CdC6 (P6/mmm)

CdC6 was modelled from InC6 (P6/mmm; itself made from LiC6 by substitution) by replacing In by Sn, then replacing Sn by Cd.

Method
The geometry is from PBE (VASP, 520 eV cutoff) under symmetry constraints.

Computing times, on virtual CPUs of a shared server
Method | k-points | One run
PBE (VASP) | 10×10×5 | 1.9 min on 1 CPU
One run is the wall time to compute the 7-atom cell from scratch, at fixed geometry with those k-points, plus any analysis of its bands, orbitals and charges, which differs between methods.

A machine-learned potential finds that this structure, once disturbed, distorts and gains at least 38 meV per atom. Relaxed with PBE (GPAW) in place of PBE (VASP), this cell has proportions that differ by 4%, so its geometry is uncertain. The formation energy's elemental references include diamond-cubic C.

Structure
The crystal is hexagonal (P6/mmm). Its primitive cell in extended XYZ format, in Å:
7
Lattice="4.2716 0 0 -2.1358 3.6993 0 0 0 8.356" pbc="T T T"
C -0.712 1.233 4.178
C 1.424 2.466 4.178
C 1.424 0 4.178
C -1.424 2.466 4.178
C 0.712 1.233 4.178
C 2.848 0 4.178
Cd 0 0 0

Properties
Formation energy (eV/atom): PBE gives −0.025
Volume per atom (Å³): PBE gives 18.86
Highest TO phonon at Γ (cm⁻¹): PBE gives 1493

It has no band gap in PBE. In GPAW, PBE gives a volume per atom of 18.17 Å³. Local-orbital PBEsol in the program CP2K has no result, as it relaxes the crystal to another structure. The tight-binding model GFN1-xTB has no result, as it relaxes the parent to another structure.

Stability
At 0 K, PBE finds almost no stiffness against one strain.